Lu2NiSi3 (Pnnm)

The starting structure is that of LiCa2Si3 (Pnnm), with Li replaced by Ni, and Ca replaced by Lu.

VASP relaxed the atoms and the lattice in PBE, with PBE PAW potentials (Si, Ni_pv, Lu_3), a 520 eV cutoff, Gaussian smearing of 0.1 eV and 3×3×7 k-points along the computed cell's own vectors. The spins are collinear and spin–orbit coupling is left out, so no moment has an orbital part. An atom's moment is the part within a sphere round it, so the atoms' moments needn't add up to the cell's.

Computing times, on virtual CPUs of a shared server
Method | k-points | Work | Runs | Total CPU time
PBE (VASP) | 3×3×7 | 1 cell of 24 atoms, relaxed | 5 | 4.4 h
A total includes any relaxation, mostly from another method's geometry, and further runs for band edges, spin states, other properties or references, whose cells and meshes can differ.

The PBE formation energy is against the pure elements, each relaxed by the same method, and has no fitted corrections. In a test on known compounds, such values lay typically 0.05 eV per atom from measured enthalpies, and over 0.18 in one case of ten. It doesn't show whether the crystal is stable against other compounds.

Net spin moment of the 24-atom cell: PBE gives 0.00 μB
Formation energy: PBE gives −0.729 eV/atom
Volume: PBE gives 17.32 Å³ per atom

In PBE the state given has no atom with a moment of 0.1 μB or more, and no gap or one of under 0.1 eV. Its spins started with sizes of 1.5 μB on Ni. The crystal was first relaxed from a start with parallel spins, and two other patterns of signs were then tried at that geometry. Both ended with much the same moments as the first. An order that wasn't tried may lie lower. The relaxation kept the symmetry of the atoms and their starting spins. Any distortions of under 0.02 Å were then averaged out.

The crystal is orthorhombic (Pnnm). Its 24-atom cell in extended XYZ format, in Å:
24
Lattice="10.2736 0 0 0 10.2911 0 0 0 3.9319" pbc="T T T"
Si 9.084 0.596 1.966
Si 1.19 9.695 1.966
Si 3.947 4.549 0
Si 6.327 5.742 0
Si 9.988 4.033 0
Si 0.286 6.259 0
Si 4.851 1.113 1.966
Si 5.423 9.178 1.966
Si 2.592 6.619 0
Si 7.682 3.672 0
Si 7.729 8.818 1.966
Si 2.545 1.473 1.966
Ni 8.879 3.007 1.966
Ni 1.394 7.284 1.966
Ni 3.742 2.139 0
Ni 6.531 8.152 0
Lu 5.729 3.63 1.966
Lu 4.544 6.661 1.966
Lu 0.593 1.516 0
Lu 9.681 8.775 0
Lu 8.472 5.953 1.966
Lu 1.801 4.338 1.966
Lu 3.336 9.484 0
Lu 6.938 0.807 0

Spin moments in μB, in the same order of atoms:
PBE: 0.00 0.00 0.00 0.00 0.00 0.00 0.00 0.00 0.00 0.00 0.00 0.00 0.00 0.00 0.00 0.00 0.00 0.00 0.00 0.00 0.00 0.00 0.00 0.00